Monoclinic Fe2PtCu2Ni2 from first principles

This crystal was derived from Fe2PtPd2Ni2 (C2/m) by replacing Pd by Cu.

The geometry is from PBEsol (VASP, 500 eV cutoff) under symmetry constraints. Values from the machine-learned potential MACE-MPA-0 and r2SCAN (VASP) follow a separate relaxation.

Computing times, on virtual CPUs of a shared Intel Xeon server
Method | k-points | One run
PBEsol (VASP) | 11×11×6 | not given
r2SCAN (VASP) | 11×11×6 | not given
TM (VASP) | 11×11×6 | not given
MACE-MPA-0 | n/a | under 1 s on 1 CPU
PBEsol+DMFT (w2dynamics) | 10×10×6 | 7 min on 16 CPUs
One run is the wall time to compute the 7-atom cell from scratch, at fixed geometry with those k-points, plus any analysis of its bands, orbitals and charges, which differs between methods. DMFT's k-points and times are for primitive cells, which can have fewer atoms, and one run covers its bands and all the iterations of its loop.

The density of states is a broadened average over interpolated bands, and can be 20% or more from the value at the Fermi level itself. The spins were started parallel, and another order may lie lower.

The crystal is monoclinic (C2/m). Its primitive cell in POSCAR format:
Fe2PtCu2Ni2
1.0
4.0614 -1.7916 0.0982
4.0614 1.7916 0.0982
-0.8451 0 5.6111
Fe Ni Cu Pt
2 2 2 1
Direct
0.2849 0.2849 0.8397
0.7151 0.7151 0.1603
0.1466 0.1466 0.4311
0.8534 0.8534 0.5689
0.4268 0.4268 0.2955
0.5732 0.5732 0.7045
0 0 0

Property | PBEsol | MACE-MPA-0 | r2SCAN
Formation energy (eV/atom) | −0.018 | −0.047 | n/a
Spin moment per atom (μB) | 0.99 | n/a | 1.10
Volume per atom (Å³) | 11.71 | 12.32 | 12.04
Bulk modulus (GPa) | n/a | 172 | n/a
Density of states at E_F (states/eV per atom) | 0.83 | n/a | 0.69

It has no band gap in PBEsol, and the states at the Fermi level are mainly Fe d and Ni d. Dynamical mean-field theory (PBEsol+DMFT in w2dynamics; U = 6.6 eV and J = 0.82 eV on Fe d; U = 8.5 eV and J = 0.93 eV on Ni d) describes the paramagnet at 600 K. Such results depend on U and J. The paramagnet is a bad metal, in which d electrons of Fe scatter too strongly to form quasiparticles, so it has no mass enhancement. It has unscreened d moments of up to 2.4 μB.

At 0 K, MACE-MPA-0 finds no imaginary vibration in a supercell of 56 atoms.